Relaxed structures: CsCdBr3

The amount of Au in CsCdBr3 was varied, by putting it in place of one Cd atom in cells of 35 and 20 atoms. In each cell the atoms and the lattice relaxed.

Au substituting for Cd in CsCdBr3 (Pm-3m), 14.3% Au, relaxed in r2SCAN (VASP):
35
Lattice="5.6356 -5.5168 -5.5539 -5.5995 -0.0134 -11.0588 11.2378 5.4961 -0.0125" pbc="T T T"
Cs 0 -5.471 -16.534
Br 5.889 -2.871 -13.936
Au 2.839 -2.776 -13.852
Br 8.458 -0.028 -13.859
Br -0.21 -2.681 -13.769
Br 2.877 -2.693 -11.319
Cs 5.679 -0.081 -11.17
Br 2.992 2.765 -11.181
Cs 0.021 -0.017 -11.075
Cs 11.2 0.018 -11.125
Br 8.289 2.697 -10.982
Br 2.913 -0.105 -8.507
Br 14.053 0.027 -8.503
Cd 8.446 -2.762 -8.368
Br 0.014 -2.747 -8.398
Cd 2.832 -2.777 -8.278
Br 5.639 -2.769 -8.323
Cd 2.883 2.723 -8.337
Cd 8.453 2.753 -8.302
Br 8.463 -0.07 -8.156
Br -2.846 0.043 -8.167
Br 5.609 2.702 -8.237
Br 2.76 -2.706 -5.569
Cs 0.047 0.039 -5.596
Br 8.44 2.737 -5.552
Cs 5.596 -0.061 -5.496
Cs 11.315 -0.061 -5.534
Br 2.882 2.685 -5.523
Br 8.401 -2.845 -5.327
Br 8.488 -0.064 -2.925
Br 11.271 2.773 -2.867
Cd 8.428 2.722 -2.803
Cd 13.997 2.751 -2.768
Br 5.629 2.726 -2.694
Br 2.73 0.084 -2.586

Au substituting for Cd in CsCdBr3 (Pm-3m), 14.3% Au, relaxed in PBEsol (VASP):
35
Lattice="5.5788 -5.4422 -5.5235 -5.5254 -0.0207 -10.9728 11.1124 5.4174 -0.0205" pbc="T T T"
Cs 11.131 0.014 -16.391
Br 5.821 -2.864 -13.855
Au 2.822 -2.746 -13.757
Br 8.379 -0.037 -13.767
Br -0.176 -2.628 -13.658
Br 2.862 -2.566 -11.266
Cs 5.626 -0.089 -11.143
Br 2.998 2.75 -11.112
Cs 0.033 -0.025 -10.995
Cs 11.051 0.013 -11.044
Br 8.18 2.617 -10.899
Br 2.92 -0.116 -8.549
Br 13.868 0.026 -8.524
Br 0.026 -2.675 -8.354
Br 5.585 -2.736 -8.271
Cd 8.363 -2.726 -8.346
Cd 2.853 2.666 -8.29
Cd 2.807 -2.746 -8.195
Br 5.549 2.664 -8.159
Cd 8.368 2.715 -8.246
Br 8.415 -0.081 -8.037
Br -2.835 0.045 -7.987
Br 2.74 -2.623 -5.52
Cs 5.564 -0.073 -5.485
Cs 11.232 -0.067 -5.517
Cs 0.027 0.044 -5.532
Br 2.851 2.594 -5.497
Br 8.352 2.694 -5.519
Br 8.308 -2.905 -5.275
Br 8.427 -0.074 -3.031
Br 11.154 2.724 -2.879
Cd 8.336 2.673 -2.792
Br 5.565 2.646 -2.663
Cd 13.851 2.722 -2.748
Br 2.672 0.087 -2.468

Au substituting for Cd in CsCdBr3 (Pm-3m), 25% Au, spin-polarized, relaxed in r2SCAN (VASP):
{"group": "C2/m", "cell": {"a": 11.36, "b": 15.616, "c": 9.651, "beta": 126.0}, "sites": [["Au", "2b", 0, 0.5, 0], ["Br", "4h", 0, 0.2494, 0.5], ["Br", "4i", 0.2258, 0, 0.9985], ["Br", "8j", 0.1169, 0.3825, 0.2351], ["Br", "8j", 0.1317, 0.1308, 0.2616], ["Cd", "2a", 0, 0, 0], ["Cd", "4f", 0.25, 0.25, 0.5], ["Cs", "2c", 0, 0, 0.5], ["Cs", "2d", 0, 0.5, 0.5], ["Cs", "4e", 0.25, 0.25, 0]]}

Au substituting for Cd in CsCdBr3 (Pm-3m), 25% Au, spin-polarized, relaxed in PBEsol (VASP):
{"group": "C2/m", "cell": {"a": 11.183, "b": 15.424, "c": 9.517, "beta": 125.87}, "sites": [["Au", "2b", 0, 0.5, 0], ["Br", "4h", 0, 0.2485, 0.5], ["Br", "4i", 0.228, 0, 0.997], ["Br", "8j", 0.1166, 0.382, 0.236], ["Br", "8j", 0.1322, 0.1301, 0.2603], ["Cd", "2a", 0, 0, 0], ["Cd", "4f", 0.25, 0.25, 0.5], ["Cs", "2c", 0, 0, 0.5], ["Cs", "2d", 0, 0.5, 0.5], ["Cs", "4e", 0.25, 0.25, 0]]}
